Computed properties of PtSe2O6F2 (P-3)

PtSe2O6F2 was built from PtS2O6F2 (P-3) by replacing S by Se.

Method
The geometry is from r2SCAN+rVV10 (VASP, 520 eV cutoff) under symmetry constraints. Single-point runs followed with all-electron LDA (VWN) (FLEUR). Values from rev-vdW-DF2 (VASP) follow a separate relaxation.

Computing times, on virtual CPUs of a shared AMD EPYC server
Method | k-points | One run
r2SCAN+rVV10 (VASP) | 7×7×4 | not given
rev-vdW-DF2 (VASP) | 7×7×4 | not given
LDA (VWN) (FLEUR) | 7×7×4 | 44 min on 8 CPUs
HSE06 (VASP) | 4×4×3 | not given
One run is the wall time to compute the 11-atom cell from scratch, at fixed geometry with those k-points, plus any analysis of its bands, orbitals and charges, which differs between methods.

A machine-learned potential finds that this structure, once disturbed, distorts and gains at least 67 meV per atom. The density of states is a broadened average over interpolated bands, and can be 20% or more from the value at the Fermi level itself.

Structure
{"space_group": "P-3 (No. 147)", "abc_angstrom": [5.053, 5.053, 7.132], "angles": [90, 90, 120], "sites": [["O", "6g", 0.0287, 0.3364, 0.1758], ["F", "2d", 0.6667, 0.3333, 0.4939], ["Se", "2d", 0.3333, 0.6667, 0.248], ["Pt", "1a", 0, 0, 0]]}

Properties
Property | Method and value
Formation energy (eV/atom) | r2SCAN+rVV10 gives −0.654
Volume per atom (Å³) | r2SCAN+rVV10 gives 14.34, rev-vdW-DF2 gives 14.25
Density of states within 0.4 eV of E_F (states/eV per atom) | r2SCAN+rVV10 gives 0.36, rev-vdW-DF2 gives 0.47, LDA (VWN) gives 0.40

It has no band gap in r2SCAN+rVV10, and the states at the Fermi level are mainly Pt d and O p. Local-orbital LDA in the program SIESTA disagrees on the volume per atom, giving 12.73 Å³.